Magnetic moments of Cs2LiFeF6 (P-3m1)

The starting structure is that of Cs2LiGaF6 (P-3m1), with Ga replaced by Fe.

Method
VASP relaxed the atoms and the lattice in PBE+U, with PBE PAW potentials (Li_sv, F, Fe_pv, Cs_sv), a 520 eV cutoff, Gaussian smearing of 0.05 eV, U = 5.3 eV on Fe d and 4×4×5 k-points along the computed cell's own vectors. r2SCAN was run once at that geometry, with no U, from the same starting spins. The spins are collinear and spin–orbit coupling is left out, so no moment has an orbital part. An atom's moment is the part within a sphere round it, so the atoms' moments needn't add up to the cell's. In a test, such moments on V to Ni lay typically 0.2 to 0.4 μB from measured ordered moments. In a test, a search of spin orders like the one below ended with antiparallel spins for three in four known antiferromagnets, and with parallel ones for seven in eight ferromagnets.

Computing times, on virtual CPUs of a shared server
Method | k-points | Work | Runs | Total CPU time
PBE+U (VASP) | 4×4×5 | 1 cell of 10 atoms, relaxed | 6 | 2.8 h
r2SCAN (VASP) | 4×4×5 | 1 cell of 10 atoms, fixed geometry | 1 | 13 min
A total includes any relaxation, mostly from another method's geometry, and further runs for band edges, spin states, other properties or references, whose cells and meshes can differ.

The PBE+U formation energy is against the pure elements, each relaxed by the same method but with no U on Fe. It includes the fitted corrections of Wang et al. (2021) that the Materials Project uses: −0.462 eV for each F and −2.256 eV for each Fe. In a test on known compounds, such values lay typically 0.05 eV per atom from measured enthalpies, and over 0.18 in one case of ten. It doesn't show whether the crystal is stable against other compounds.

Results
Net spin moment of the 10-atom cell: PBE+U gives 5.00 μB, r2SCAN gives 5.00 μB
Formation energy: PBE+U gives −2.973 eV/atom
Volume: PBE+U gives 18.31 Å³ per atom

In PBE+U the state given has parallel spins, and a gap at the computed k-points. Its spins started with sizes of 5 μB on Fe. The crystal was first relaxed from a start with parallel spins, and two other patterns of signs were then tried at that geometry. The first state is the one given. The nearest other had antiparallel spins that cancel, and lay within 1 meV per atom of Fe of it, above or below. So small a difference leaves the true order open. The relaxation kept the symmetry of the atoms and their starting spins. Any distortions of under 0.02 Å were then averaged out.

Structure
The crystal is trigonal, P-3m1 (No. 164), with a = 6.375 Å, c = 5.201 Å. These and the sites are of the conventional cell, and the computed one has 10 atoms.

Element | Site | Position | Spin moment in PBE+U (μB) | Spin moment in r2SCAN (μB)
Li | 1b | 0, 0, 1/2 | 0.00 | 0.00
F | 6i | 0.2786, 0.1393, 0.2344 | 0.08 | 0.10
Fe | 1a | 0, 0, 0 | 4.40 | 4.26
Cs | 2d | 1/3, 2/3, 0.2726 | 0.00 | 0.00